Relaxed structures: InGaZnO4

In InGaZnO4, one Ga atom in 4 was replaced by Be, Na or Rh. All runs used one cell of 28 atoms, in which the atoms and the lattice relaxed.

Be substituting for Ga in InGaZnO4 (R3m), 1 in 4, spin-polarized, relaxed in r2SCAN:
{"group": "R3m", "cell": {"a": 6.517, "c": 26.106}, "sites": [["Be", "3a", 0, 0, 0.0532], ["Ga", "9b", 0.1681, 0.3362, 0.4021], ["In", "3a", 0, 0, 0.2861], ["In", "9b", 0.0005, 0.5003, 0.2846], ["O", "3a", 0, 0, 0.1585], ["O", "3a", 0, 0, 0.4026], ["O", "3a", 0, 0, 0.5756], ["O", "3a", 0, 0, 0.9916], ["O", "9b", 0.1673, 0.3346, 0.9099], ["O", "9b", 0.1675, 0.335, 0.4779], ["O", "9b", 0.1687, 0.3374, 0.3269], ["O", "9b", 0.1815, 0.363, 0.7371], ["Zn", "3a", 0, 0, 0.5001], ["Zn", "9b", 0.0085, 0.5043, 0.5007]]}

Be substituting for Ga in InGaZnO4 (R3m), 1 in 4, spin-polarized, relaxed in PBEsol:
{"group": "R3m", "cell": {"a": 6.514, "c": 26.098}, "sites": [["Be", "3a", 0, 0, 0.0547], ["Ga", "9b", 0.1683, 0.3367, 0.402], ["In", "3a", 0, 0, 0.2845], ["In", "9b", 0.1667, 0.3334, 0.6181], ["O", "3a", 0, 0, 0.1571], ["O", "3a", 0, 0, 0.4038], ["O", "3a", 0, 0, 0.5755], ["O", "3a", 0, 0, 0.9924], ["O", "9b", 0.0012, 0.5006, 0.5764], ["O", "9b", 0.1679, 0.3358, 0.3269], ["O", "9b", 0.1683, 0.3366, 0.4784], ["O", "9b", 0.181, 0.362, 0.7369], ["Zn", "3a", 0, 0, 0.5001], ["Zn", "9b", 0.0009, 0.5004, 0.5004]]}

Be substituting for Ga in InGaZnO4 (R3m), 1 in 4, spin-polarized, relaxed in r2SCAN+D3(BJ):
{"group": "R3m", "cell": {"a": 6.501, "c": 26.021}, "sites": [["Be", "3a", 0, 0, 0.0534], ["Ga", "9b", 0.1682, 0.3364, 0.4021], ["In", "3a", 0, 0, 0.2862], ["In", "9b", 0.0005, 0.5002, 0.2846], ["O", "3a", 0, 0, 0.1582], ["O", "3a", 0, 0, 0.4026], ["O", "3a", 0, 0, 0.5756], ["O", "3a", 0, 0, 0.9916], ["O", "9b", 0.1675, 0.3349, 0.9098], ["O", "9b", 0.1675, 0.335, 0.478], ["O", "9b", 0.1688, 0.3377, 0.327], ["O", "9b", 0.1818, 0.3635, 0.7372], ["Zn", "3a", 0, 0, 0.5001], ["Zn", "9b", 0.0081, 0.5041, 0.5006]]}

Na substituting for Ga in InGaZnO4 (R3m), 1 in 4, spin-polarized, relaxed in r2SCAN:
{"group": "R3m", "cell": {"a": 6.736, "c": 25.227}, "sites": [["Ga", "9b", 0.0009, 0.5005, 0.9315], ["In", "3a", 0, 0, 0.7199], ["In", "9b", 0.0013, 0.5006, 0.7177], ["Na", "3a", 0, 0, 0.9317], ["O", "3a", 0, 0, 0.0161], ["O", "3a", 0, 0, 0.4217], ["O", "3a", 0, 0, 0.5953], ["O", "3a", 0, 0, 0.8417], ["O", "9b", 0.0015, 0.5008, 0.4266], ["O", "9b", 0.1683, 0.3366, 0.3417], ["O", "9b", 0.1702, 0.3405, 0.1841], ["O", "9b", 0.1813, 0.3626, 0.923], ["Zn", "3a", 0, 0, 0.4995], ["Zn", "9b", 0.0008, 0.5004, 0.505]]}

Na substituting for Ga in InGaZnO4 (R3m), 1 in 4, spin-polarized, relaxed in PBEsol:
{"group": "R3m", "cell": {"a": 6.741, "c": 25.257}, "sites": [["Ga", "9b", 0.1676, 0.3352, 0.4018], ["In", "3a", 0, 0, 0.28], ["In", "9b", 0.1673, 0.3345, 0.6155], ["Na", "3a", 0, 0, 0.0683], ["O", "3a", 0, 0, 0.1586], ["O", "3a", 0, 0, 0.405], ["O", "3a", 0, 0, 0.5779], ["O", "3a", 0, 0, 0.9838], ["O", "9b", 0.003, 0.5015, 0.9914], ["O", "9b", 0.0072, 0.5036, 0.1493], ["O", "9b", 0.0284, 0.5142, 0.4106], ["O", "9b", 0.1673, 0.3347, 0.9068], ["Zn", "3a", 0, 0, 0.5], ["Zn", "9b", 0.1671, 0.3342, 0.8285]]}

Na substituting for Ga in InGaZnO4 (R3m), 1 in 4, spin-polarized, relaxed in r2SCAN+D3(BJ):
{"group": "R3m", "cell": {"a": 6.719, "c": 25.132}, "sites": [["Ga", "9b", 0.167, 0.334, 0.4018], ["In", "3a", 0, 0, 0.2798], ["In", "9b", 0.1673, 0.3347, 0.6157], ["Na", "3a", 0, 0, 0.0686], ["O", "3a", 0, 0, 0.1586], ["O", "3a", 0, 0, 0.4047], ["O", "3a", 0, 0, 0.5783], ["O", "3a", 0, 0, 0.9841], ["O", "9b", 0.0035, 0.5018, 0.9916], ["O", "9b", 0.0071, 0.5036, 0.1493], ["O", "9b", 0.0289, 0.5144, 0.4103], ["O", "9b", 0.1672, 0.3344, 0.9067], ["Zn", "3a", 0, 0, 0.5005], ["Zn", "9b", 0.167, 0.334, 0.8283]]}

Rh substituting for Ga in InGaZnO4 (R3m), 1 in 4, spin-polarized, relaxed in r2SCAN:
{"group": "R3m", "cell": {"a": 6.681, "c": 25.713}, "sites": [["Ga", "9b", 0.1678, 0.3356, 0.2648], ["In", "3a", 0, 0, 0.716], ["In", "9b", 0.1673, 0.3346, 0.0491], ["O", "3a", 0, 0, 0.0095], ["O", "3a", 0, 0, 0.4228], ["O", "3a", 0, 0, 0.5973], ["O", "3a", 0, 0, 0.852], ["O", "9b", 0.1669, 0.3338, 0.7565], ["O", "9b", 0.1676, 0.3352, 0.3408], ["O", "9b", 0.168, 0.336, 0.1878], ["O", "9b", 0.175, 0.3501, 0.9298], ["Rh", "3a", 0, 0, 0.9312], ["Zn", "3a", 0, 0, 0.4996], ["Zn", "9b", 0.1683, 0.3366, 0.8333]]}

Rh substituting for Ga in InGaZnO4 (R3m), 1 in 4, spin-polarized, relaxed in PBEsol:
{"group": "R3m", "cell": {"a": 6.686, "c": 25.671}, "sites": [["Ga", "9b", 0.0023, 0.5012, 0.0686], ["In", "3a", 0, 0, 0.2839], ["In", "9b", 0.001, 0.5005, 0.2842], ["O", "3a", 0, 0, 0.1477], ["O", "3a", 0, 0, 0.4029], ["O", "3a", 0, 0, 0.577], ["O", "3a", 0, 0, 0.9908], ["O", "9b", 0.0004, 0.5002, 0.5767], ["O", "9b", 0.0017, 0.5008, 0.9925], ["O", "9b", 0.0023, 0.5012, 0.1457], ["O", "9b", 0.0143, 0.5071, 0.4037], ["Rh", "3a", 0, 0, 0.0688], ["Zn", "3a", 0, 0, 0.5003], ["Zn", "9b", 0.0026, 0.5013, 0.4999]]}

Rh substituting for Ga in InGaZnO4 (R3m), 1 in 4, spin-polarized, relaxed in r2SCAN+D3(BJ):
{"group": "R3m", "cell": {"a": 6.664, "c": 25.636}, "sites": [["Ga", "9b", 0.1678, 0.3357, 0.2647], ["In", "3a", 0, 0, 0.7161], ["In", "9b", 0.1673, 0.3346, 0.0491], ["O", "3a", 0, 0, 0.0094], ["O", "3a", 0, 0, 0.4229], ["O", "3a", 0, 0, 0.5973], ["O", "3a", 0, 0, 0.8518], ["O", "9b", 0.167, 0.3339, 0.7566], ["O", "9b", 0.1677, 0.3353, 0.3408], ["O", "9b", 0.168, 0.336, 0.1877], ["O", "9b", 0.1751, 0.3501, 0.9298], ["Rh", "3a", 0, 0, 0.9311], ["Zn", "3a", 0, 0, 0.4996], ["Zn", "9b", 0.1684, 0.3368, 0.8333]]}
